Relaxed structures: WMoO6

In WMoO6, a fraction x of the Mo atoms was replaced by Cr. Every composition used one cell of 16 atoms with 2 of these sites, and the atoms and the lattice relaxed.

WMoO6 (Pmma), unstable to distortion according to a learned potential, relaxed in PBEsol (VASP):
{"group": "Pmma", "cell": {"a": 7.496, "b": 3.768, "c": 7.897}, "sites": [["Mo", "2e", 0.25, 0, 0.2137], ["O", "2e", 0.25, 0, 0.4928], ["O", "2e", 0.25, 0, 0.994], ["O", "2f", 0.25, 0.5, 0.2413], ["O", "2f", 0.25, 0.5, 0.7453], ["O", "4i", 0.0007, 0, 0.2486], ["W", "2e", 0.25, 0, 0.7151]]}

WCrO6 (Pmma), unstable to distortion according to a learned potential, relaxed in PBEsol (VASP):
{"group": "Pmma", "cell": {"a": 7.175, "b": 3.61, "c": 8.421}, "sites": [["Cr", "2e", 0.25, 0, 0.1995], ["O", "2e", 0.25, 0, 0.0115], ["O", "2e", 0.25, 0, 0.5058], ["O", "2f", 0.25, 0.5, 0.232], ["O", "2f", 0.25, 0.5, 0.7715], ["O", "4i", 0.0097, 0, 0.2498], ["W", "2e", 0.25, 0, 0.7099]]}
